Relaxed structures: La12AlSn3

One point defect at a time was put into La12AlSn3: Sn interstitial; Ne interstitial. The perfect cell has 32 atoms. Its lattice was held, and the atoms relaxed.

A neutral Sn interstitial in La12AlSn3 (P4/mmm), 32-atom cell, relaxed in r2SCAN:
{"group": "I4", "cell": {"a": 7.118, "c": 40.175}, "sites": [["Al", "2a", 0, 0, 0.4967], ["Al", "2a", 0, 0, 0.9929], ["La", "4b", 0, 0.5, 0.124], ["La", "4b", 0, 0.5, 0.2574], ["La", "4b", 0, 0.5, 0.3766], ["La", "4b", 0, 0.5, 0.4919], ["La", "8c", 0.2083, 0.7848, 0.0554], ["La", "8c", 0.217, 0.2324, 0.194], ["La", "8c", 0.244, 0.7471, 0.8161], ["La", "8c", 0.2468, 0.2523, 0.4367], ["Sn", "2a", 0, 0, 0.1259], ["Sn", "2a", 0, 0, 0.257], ["Sn", "2a", 0, 0, 0.3765], ["Sn", "2a", 0, 0, 0.5843], ["Sn", "2a", 0, 0, 0.6524], ["Sn", "2a", 0, 0, 0.7538], ["Sn", "2a", 0, 0, 0.8764]]}

A neutral Sn interstitial in La12AlSn3 (P4/mmm), 32-atom cell, relaxed in PBEsol:
{"group": "I4", "cell": {"a": 6.975, "c": 39.423}, "sites": [["Al", "2a", 0, 0, 0.4982], ["Al", "2a", 0, 0, 0.9924], ["La", "4b", 0, 0.5, 0.1237], ["La", "4b", 0, 0.5, 0.257], ["La", "4b", 0, 0.5, 0.3768], ["La", "4b", 0, 0.5, 0.4923], ["La", "8c", 0.2014, 0.7784, 0.0552], ["La", "8c", 0.2159, 0.2323, 0.1939], ["La", "8c", 0.2474, 0.7524, 0.8161], ["La", "8c", 0.248, 0.2485, 0.4366], ["Sn", "2a", 0, 0, 0.1259], ["Sn", "2a", 0, 0, 0.2574], ["Sn", "2a", 0, 0, 0.3765], ["Sn", "2a", 0, 0, 0.5841], ["Sn", "2a", 0, 0, 0.6528], ["Sn", "2a", 0, 0, 0.753], ["Sn", "2a", 0, 0, 0.8768]]}

A neutral Ne interstitial in La12AlSn3 (P4/mmm), 32-atom cell, relaxed in r2SCAN:
{"group": "I4mm", "cell": {"a": 7.118, "c": 40.175}, "sites": [["Al", "4b", 0, 0.5, 0.4984], ["La", "2a", 0, 0, 0.0008], ["La", "2a", 0, 0, 0.1212], ["La", "2a", 0, 0, 0.2763], ["La", "2a", 0, 0, 0.3707], ["La", "2a", 0, 0, 0.4996], ["La", "2a", 0, 0, 0.6182], ["La", "2a", 0, 0, 0.746], ["La", "2a", 0, 0, 0.8779], ["La", "8c", 0.2346, 0.2346, 0.812], ["La", "8c", 0.2398, 0.2398, 0.6844], ["La", "8c", 0.249, 0.249, 0.4379], ["La", "8c", 0.2496, 0.2496, 0.0592], ["Ne", "2a", 0, 0, 0.2122], ["Sn", "4b", 0, 0.5, 0.1225], ["Sn", "4b", 0, 0.5, 0.2489], ["Sn", "4b", 0, 0.5, 0.3754]]}

A neutral Ne interstitial in La12AlSn3 (P4/mmm), 32-atom cell, relaxed in PBEsol:
{"group": "I4mm", "cell": {"a": 6.975, "c": 39.423}, "sites": [["Al", "4b", 0, 0.5, 0.4984], ["La", "2a", 0, 0, 0.1212], ["La", "2a", 0, 0, 0.274], ["La", "2a", 0, 0, 0.3724], ["La", "2a", 0, 0, 0.5003], ["La", "2a", 0, 0, 0.6173], ["La", "2a", 0, 0, 0.7477], ["La", "2a", 0, 0, 0.8784], ["La", "2a", 0, 0, 0.999], ["La", "8c", 0.2361, 0.2361, 0.6841], ["La", "8c", 0.2361, 0.2361, 0.8129], ["La", "8c", 0.248, 0.248, 0.0592], ["La", "8c", 0.248, 0.248, 0.4379], ["Ne", "2a", 0, 0, 0.2097], ["Sn", "4b", 0, 0.5, 0.1222], ["Sn", "4b", 0, 0.5, 0.2491], ["Sn", "4b", 0, 0.5, 0.3756]]}
